Relaxed structures: LaInHgS3

A uniaxial stress strained LaInHgS3 along [100]. Positive strain is tensile. Indices refer to the conventional cell of the ordered crystal (Cmcm). The atoms and the rest of the lattice relaxed, so that the only stress is the imposed one.

LaInHgS3 (Cmcm), relaxed in r2SCAN (VASP):
{"group": "Cmcm", "cell": {"a": 4.278, "b": 14.795, "c": 10.758}, "sites": [["Hg", "4c", 0, 0.3493, 0.75], ["In", "4c", 0, 0.3149, 0.25], ["La", "4a", 0, 0, 0], ["S", "4c", 0, 0.0664, 0.75], ["S", "8f", 0, 0.3691, 0.5302]]}

LaInHgS3 (Cmcm), -1% uniaxial strain along [100], relaxed in r2SCAN (VASP):
{"group": "Cmcm", "cell": {"a": 4.235, "b": 14.885, "c": 10.751}, "sites": [["Hg", "4c", 0, 0.346, 0.75], ["In", "4c", 0, 0.3155, 0.25], ["La", "4a", 0, 0, 0], ["S", "4c", 0, 0.0666, 0.75], ["S", "8f", 0, 0.3689, 0.5301]]}

LaInHgS3 (Cmcm), -1% uniaxial strain along [100], relaxed in PBEsol (VASP):
{"group": "Cmcm", "cell": {"a": 4.188, "b": 14.638, "c": 10.566}, "sites": [["Hg", "4c", 0, 0.3441, 0.75], ["In", "4c", 0, 0.3134, 0.25], ["La", "4a", 0, 0, 0], ["S", "4c", 0, 0.0682, 0.75], ["S", "8f", 0, 0.3674, 0.5264]]}

LaInHgS3 (Cmcm), -0.5% uniaxial strain along [100], relaxed in r2SCAN (VASP):
{"group": "Cmcm", "cell": {"a": 4.257, "b": 14.844, "c": 10.756}, "sites": [["Hg", "4c", 0, 0.3478, 0.75], ["In", "4c", 0, 0.3152, 0.25], ["La", "4a", 0, 0, 0], ["S", "4c", 0, 0.0665, 0.75], ["S", "8f", 0, 0.369, 0.5302]]}

LaInHgS3 (Cmcm), -0.5% uniaxial strain along [100], relaxed in PBEsol (VASP):
{"group": "Cmcm", "cell": {"a": 4.209, "b": 14.581, "c": 10.566}, "sites": [["Hg", "4c", 0, 0.3454, 0.75], ["In", "4c", 0, 0.313, 0.25], ["La", "4a", 0, 0, 0], ["S", "4c", 0, 0.0683, 0.75], ["S", "8f", 0, 0.3674, 0.5264]]}

LaInHgS3 (Cmcm), +0.5% uniaxial strain along [100], relaxed in r2SCAN (VASP):
{"group": "Cmcm", "cell": {"a": 4.3, "b": 14.748, "c": 10.76}, "sites": [["Hg", "4c", 0, 0.3507, 0.75], ["In", "4c", 0, 0.3146, 0.25], ["La", "4a", 0, 0, 0], ["S", "4c", 0, 0.0663, 0.75], ["S", "8f", 0, 0.3691, 0.5302]]}

LaInHgS3 (Cmcm), +0.5% uniaxial strain along [100], relaxed in PBEsol (VASP):
{"group": "Cmcm", "cell": {"a": 4.252, "b": 14.464, "c": 10.567}, "sites": [["Hg", "4c", 0, 0.348, 0.75], ["In", "4c", 0, 0.3121, 0.25], ["La", "4a", 0, 0, 0], ["S", "4c", 0, 0.0685, 0.75], ["S", "8f", 0, 0.3674, 0.5263]]}

LaInHgS3 (Cmcm), +1% uniaxial strain along [100], relaxed in r2SCAN (VASP):
{"group": "Cmcm", "cell": {"a": 4.321, "b": 14.702, "c": 10.761}, "sites": [["Hg", "4c", 0, 0.352, 0.75], ["In", "4c", 0, 0.3143, 0.25], ["La", "4a", 0, 0, 0], ["S", "4c", 0, 0.0663, 0.75], ["S", "8f", 0, 0.3692, 0.5302]]}

LaInHgS3 (Cmcm), +1% uniaxial strain along [100], relaxed in PBEsol (VASP):
{"group": "Cmcm", "cell": {"a": 4.273, "b": 14.407, "c": 10.567}, "sites": [["Hg", "4c", 0, 0.3492, 0.75], ["In", "4c", 0, 0.3117, 0.25], ["La", "4a", 0, 0, 0], ["S", "4c", 0, 0.0686, 0.75], ["S", "8f", 0, 0.3674, 0.5263]]}

LaInHgS3 (Cmcm), +1% uniaxial strain along [100], other dimensions held, relaxed in r2SCAN (VASP):
{"group": "Cmcm", "cell": {"a": 4.321, "b": 14.796, "c": 10.758}, "sites": [["Hg", "4c", 0, 0.3522, 0.75], ["In", "4c", 0, 0.3146, 0.25], ["La", "4a", 0, 0, 0], ["S", "4c", 0, 0.0664, 0.75], ["S", "8f", 0, 0.3699, 0.5304]]}

LaInHgS3 (Cmcm), +1% uniaxial strain along [100], other dimensions held, relaxed in PBEsol (VASP):
{"group": "Cmcm", "cell": {"a": 4.273, "b": 14.522, "c": 10.567}, "sites": [["Hg", "4c", 0, 0.3483, 0.75], ["In", "4c", 0, 0.3122, 0.25], ["La", "4a", 0, 0, 0], ["S", "4c", 0, 0.0688, 0.75], ["S", "8f", 0, 0.3683, 0.5265]]}
